Orthorhombic LaIr2Al3 from first principles

The starting structure is a calculated one from the Alexandria database (agm003410010).

How was it computed?
Our DFT code relaxed the cell in r2SCAN, with our DFT code's soft PAW datasets, plane waves to 500 eV, Gaussian smearing of 0.1 eV. That geometry also served for the hybrid HSE06 (our DFT code). A copy was also relaxed with PBEsol (our DFT code) and the machine-learned potential PET-OMat-S.

Computing times, on virtual CPUs of a shared Intel Xeon server
Method | k-points | One run
r2SCAN (our DFT code) | 5×5×6 | 70 s on 4 CPUs
r2SCAN (VASP) | 5×5×6 | not given
PBEsol (our DFT code) | 5×5×6 | 2.6 min on 1 CPU
r2SCAN+D3(BJ)-ATM (our DFT code) | 5×5×6 | 1.8 min on 1 CPU
HSE06 (our DFT code) | 5×5×6 | 4 min on 6 CPUs
HSE12 (our DFT code) | 5×5×6 | 2.6 min on 6 CPUs
PET-OMat-S | n/a | under 1 s on 1 CPU
One run is the wall time to compute the 12-atom cell from scratch, at fixed geometry with those k-points, plus any analysis of its bands, orbitals and charges, which differs between methods.

HSE06 tends to make a metal's bands too wide and its moments too large, so a GGA is often nearer to measurement. The density of states is a broadened average over interpolated bands, and can be 20% or more from the value at the Fermi level itself.

Where are the atoms?
data_LaIr2Al3
_symmetry_space_group_name_H-M 'Cmcm'
_symmetry_Int_Tables_number 63
_cell_length_a 10.005
_cell_length_b 7.903
_cell_length_c 5.603
_cell_angle_alpha 90
_cell_angle_beta 90
_cell_angle_gamma 90
loop_
_atom_site_label
_atom_site_fract_x
_atom_site_fract_y
_atom_site_fract_z
Al1 0 0.5518 0.25
Al2 0.311 0.2781 0.25
La1 0 0.1494 0.25
Ir1 0.2943 0 0

What is known of its stability?
At 0 K, PBEsol finds no imaginary vibration at the zone centre.

What does the calculation predict?
Property | r2SCAN | HSE06 | PBEsol | PET-OMat-S
Formation energy (eV/atom) | −0.929 | n/a | −0.813 | −0.845
Volume per atom (Å³) | 18.46 | n/a | 18.13 | 18.61
Bulk modulus (GPa) | n/a | n/a | 132 | 119
Density of states within 0.4 eV of E_F (states/eV per atom) | 0.44 | 0.38 | 0.47 | n/a
Shear modulus (GPa) | n/a | n/a | 54 | 48
Debye temperature from elasticity (K) | n/a | n/a | 308 | 290
Highest phonon at Γ (cm⁻¹) | n/a | n/a | 468 | 455

It has no band gap in r2SCAN. It has none in HSE06 or HSE12 either.